Relaxed structures: Ca2SnS4

One point defect at a time was put into Ca2SnS4: S vacancy (next to 4 Ca and 1 Sn); Ca vacancy; S-on-Sn antisite. The perfect cell has 28 atoms. Its lattice was held, and the atoms relaxed.

Ca2SnS4 (Pbam), relaxed in r2SCAN:
{"group": "Pbam", "cell": {"a": 7.079, "b": 11.453, "c": 3.947}, "sites": [["Ca", "4g", 0.0928, 0.3155, 0], ["S", "4g", 0.2353, 0.0509, 0], ["S", "4h", 0.1254, 0.7971, 0.5], ["Sn", "2b", 0, 0, 0.5]]}

Ca2SnS4 (Pbam), relaxed in r2SCAN+D3(BJ):
{"group": "Pbam", "cell": {"a": 7.038, "b": 11.369, "c": 3.926}, "sites": [["Ca", "4g", 0.0928, 0.316, 0], ["S", "4g", 0.2363, 0.0513, 0], ["S", "4h", 0.1257, 0.7963, 0.5], ["Sn", "2b", 0, 0, 0.5]]}

A neutral S vacancy (next to 4 Ca and 1 Sn) in Ca2SnS4 (Pbam), 28-atom cell, relaxed in r2SCAN:
27
Lattice="0 0 7.8949 7.0789 0 3.9474 0 11.4526 0" pbc="T T T"
S 2.653 3.392 1.974
Sn 3.472 5.722 1.974
Sn 0.088 11.174 1.974
S 5.394 10.817 3.824
Ca 0.647 3.562 3.932
S 5.185 5.202 3.948
S 1.816 6.406 3.907
Ca 6.336 7.867 3.853
Ca 4.221 2.064 3.98
Ca 2.931 9.452 4.011
S 1.764 0.579 4.079
Sn 0.027 0.023 5.921
S 6.266 2.117 5.921
S 2.654 3.485 5.921
Sn 3.533 5.789 5.921
S 4.489 8.121 5.921
S 0.899 9.097 5.921
S 1.764 0.579 7.764
Ca 2.931 9.452 7.832
Ca 4.221 2.064 7.862
Ca 0.647 3.562 7.911
S 5.185 5.202 7.894
S 1.816 6.406 7.936
Ca 6.336 7.867 7.989
S 5.394 10.817 8.019
S 6.18 2.348 9.869
S 4.281 8.081 9.869

A neutral S vacancy (next to 4 Ca and 1 Sn) in Ca2SnS4 (Pbam), 28-atom cell, relaxed in PBEsol:
27
Lattice="0 0 7.8573 7.0371 0 3.9287 0 11.2421 0" pbc="T T T"
S 2.629 3.286 1.964
Sn 3.462 5.607 1.964
Sn 0.085 10.964 1.964
Ca 6.298 7.719 3.841
S 5.354 10.604 3.811
Ca 0.65 3.504 3.911
S 5.161 5.079 3.933
S 1.805 6.312 3.885
S 1.751 0.584 4.048
Ca 4.206 2.034 3.963
Ca 2.899 9.264 3.987
Sn 0.024 0.024 5.893
S 6.224 2.106 5.893
S 2.625 3.384 5.893
Sn 3.509 5.687 5.893
S 4.472 8.01 5.893
S 0.902 8.896 5.893
S 1.751 0.584 7.738
Ca 4.206 2.034 7.823
Ca 2.899 9.264 7.799
Ca 0.65 3.504 7.875
S 5.161 5.079 7.853
S 1.805 6.312 7.901
Ca 6.298 7.719 7.945
S 5.354 10.604 7.975
S 6.134 2.343 9.822
S 4.277 7.957 9.822

A neutral S vacancy (next to 4 Ca and 1 Sn) in Ca2SnS4 (Pbam), 28-atom cell, relaxed in r2SCAN+D3(BJ):
27
Lattice="0 0 7.8525 7.0385 0 3.9263 0 11.3689 0" pbc="T T T"
S 2.637 3.357 1.963
Sn 3.461 5.675 1.963
Sn 0.097 11.073 1.963
Ca 6.307 7.811 3.844
S 5.359 10.734 3.808
Ca 0.639 3.551 3.907
S 5.165 5.156 3.932
S 1.8 6.364 3.882
S 1.755 0.58 4.049
Ca 4.199 2.047 3.961
Ca 2.901 9.38 3.978
Sn 0.024 0.025 5.889
S 6.235 2.097 5.889
S 2.633 3.452 5.889
Sn 3.51 5.749 5.889
S 4.457 8.072 5.889
S 0.896 9.024 5.889
S 1.755 0.58 7.729
Ca 4.199 2.047 7.818
S 5.165 5.156 7.847
Ca 2.901 9.38 7.801
Ca 0.639 3.551 7.871
S 1.8 6.364 7.897
Ca 6.307 7.811 7.935
S 5.359 10.734 7.971
S 6.141 2.344 9.816
S 4.267 8.024 9.816

A neutral Ca vacancy in Ca2SnS4 (Pbam), 28-atom cell, spin-polarized, relaxed in r2SCAN:
27
Lattice="0 0 7.8949 7.0789 0 3.9474 0 11.4526 0" pbc="T T T"
Sn 0.062 0.013 1.94
S 2.589 3.419 1.993
Sn 3.495 5.713 1.974
S 0.895 9.113 1.989
S 1.707 0.567 3.947
Ca 4.253 2.183 3.947
Ca 0.615 3.668 3.947
S 5.14 5.113 3.947
S 1.852 6.365 3.947
Ca 6.451 7.791 3.947
Ca 2.906 9.338 3.947
S 5.45 10.859 3.947
S 2.589 3.419 5.901
Sn 3.495 5.713 5.921
S 4.46 8.043 5.913
S 0.895 9.113 5.906
Sn 0.062 0.013 5.955
S 6.167 2.281 5.969
S 1.733 0.481 7.895
Ca 4.061 2.197 7.895
S 5.172 5.128 7.895
S 1.921 6.407 7.895
Ca 6.436 7.793 7.895
Ca 2.895 9.309 7.895
S 5.431 10.909 7.895
S 6.167 2.281 9.821
S 4.46 8.043 9.877

A neutral Ca vacancy in Ca2SnS4 (Pbam), 28-atom cell, spin-polarized, relaxed in PBEsol (doubtful):
27
Lattice="0 0 7.8573 7.0371 0 3.9287 0 11.2421 0" pbc="T T T"
Sn 0.04 0.03 1.94
S 2.557 3.3 1.974
Sn 3.468 5.595 1.962
S 0.911 8.927 1.974
S 1.684 0.592 3.929
Ca 4.224 2.139 3.929
Ca 0.624 3.593 3.929
S 5.106 4.995 3.929
S 1.832 6.27 3.929
Ca 6.422 7.633 3.929
Ca 2.885 9.168 3.929
S 5.405 10.643 3.929
Sn 0.04 0.03 5.917
S 6.117 2.3 5.925
S 2.557 3.3 5.883
Sn 3.468 5.595 5.895
S 4.458 7.921 5.872
S 0.911 8.927 5.883
S 1.714 0.492 7.857
Ca 4.074 2.121 7.857
S 5.148 5.015 7.857
S 1.928 6.331 7.857
Ca 6.387 7.676 7.857
Ca 2.887 9.127 7.857
S 5.396 10.661 7.857
S 6.117 2.3 9.789
S 4.458 7.921 9.843

A neutral Ca vacancy in Ca2SnS4 (Pbam), 28-atom cell, spin-polarized, relaxed in r2SCAN+D3(BJ):
27
Lattice="0 0 7.8525 7.0385 0 3.9263 0 11.3689 0" pbc="T T T"
Sn 0.057 0.02 1.93
S 2.564 3.379 1.969
Sn 3.474 5.666 1.963
S 0.892 9.042 1.974
S 1.7 0.572 3.926
Ca 4.219 2.156 3.926
Ca 0.613 3.648 3.926
S 5.118 5.058 3.926
S 1.836 6.318 3.926
Ca 6.415 7.72 3.926
Ca 2.889 9.277 3.926
S 5.407 10.781 3.926
Sn 0.057 0.02 5.922
S 6.142 2.292 5.918
S 2.564 3.379 5.884
Sn 3.474 5.666 5.889
S 4.435 7.989 5.879
S 0.892 9.042 5.879
S 1.729 0.488 7.853
Ca 4.062 2.166 7.853
S 5.148 5.088 7.853
S 1.897 6.348 7.853
Ca 6.396 7.742 7.853
Ca 2.884 9.249 7.853
S 5.396 10.827 7.853
S 6.142 2.292 9.787
S 4.435 7.989 9.826

A neutral S-on-Sn antisite in Ca2SnS4 (Pbam), 28-atom cell, relaxed in r2SCAN:
28
Lattice="0 0 7.8949 7.0789 0 3.9474 0 11.4526 0" pbc="T T T"
S 2.689 3.429 1.976
Sn 3.494 5.768 1.976
S 0.712 9.149 1.976
S 1.949 0.572 3.896
Ca 0.635 3.574 3.89
S 5.164 5.175 3.91
S 1.806 6.357 3.929
Ca 6.331 7.828 3.946
Ca 4.261 2.176 4.013
Ca 2.769 9.301 3.973
S 5.462 10.797 4.243
Sn 0.722 0.233 5.924
S 6.168 2.374 5.924
S 2.588 3.446 5.924
Sn 3.479 5.725 5.924
S 4.34 8.022 5.924
S 0.755 9.233 5.924
S 6.626 11.088 5.924
S 5.462 10.797 7.604
Ca 4.261 2.176 7.835
S 5.164 5.175 7.937
S 1.806 6.357 7.918
Ca 6.331 7.828 7.901
Ca 2.769 9.301 7.875
S 1.949 0.572 7.952
Ca 0.635 3.574 7.958
S 6.251 2.117 9.871
S 4.351 8.164 9.871

A neutral S-on-Sn antisite in Ca2SnS4 (Pbam), 28-atom cell, relaxed in PBEsol:
28
Lattice="0 0 7.8573 7.0371 0 3.9287 0 11.2421 0" pbc="T T T"
S 2.655 3.326 1.967
Sn 3.491 5.661 1.967
S 0.756 8.97 1.967
S 1.838 0.587 3.868
Ca 0.643 3.491 3.887
S 5.155 5.043 3.911
S 1.811 6.238 3.911
Ca 2.752 9.143 3.936
Ca 4.203 2.097 3.982
Ca 6.314 7.699 3.954
S 5.477 10.637 4.204
Sn 0.564 0.183 5.896
S 6.124 2.245 5.896
S 2.576 3.332 5.896
Sn 3.467 5.622 5.896
S 4.33 7.925 5.896
S 0.783 8.986 5.896
S 6.676 11.037 5.896
S 5.477 10.637 7.587
Ca 4.203 2.097 7.809
Ca 6.314 7.699 7.838
S 1.838 0.587 7.923
Ca 0.643 3.491 7.904
S 5.155 5.043 7.88
S 1.811 6.238 7.881
Ca 2.752 9.143 7.855
S 6.162 2.158 9.824
S 4.372 8.043 9.824

A neutral S-on-Sn antisite in Ca2SnS4 (Pbam), 28-atom cell, relaxed in r2SCAN+D3(BJ):
28
Lattice="0 0 7.8525 7.0385 0 3.9263 0 11.3689 0" pbc="T T T"
S 2.668 3.396 1.966
Sn 3.479 5.726 1.966
S 0.723 9.078 1.966
S 1.911 0.575 3.866
Ca 0.63 3.551 3.874
S 5.148 5.126 3.894
S 1.797 6.308 3.91
Ca 6.307 7.768 3.931
Ca 2.76 9.245 3.946
Ca 4.225 2.144 3.985
S 5.433 10.731 4.211
Sn 0.681 0.221 5.892
S 6.13 2.33 5.892
S 2.574 3.407 5.892
Sn 3.464 5.682 5.892
S 4.321 7.974 5.892
S 0.759 9.148 5.892
S 6.602 11.05 5.892
S 5.433 10.731 7.573
Ca 4.225 2.144 7.799
Ca 2.76 9.245 7.838
S 1.911 0.575 7.918
Ca 0.63 3.551 7.91
S 5.148 5.126 7.89
S 1.797 6.308 7.874
Ca 6.307 7.768 7.853
S 6.199 2.121 9.818
S 4.342 8.109 9.818
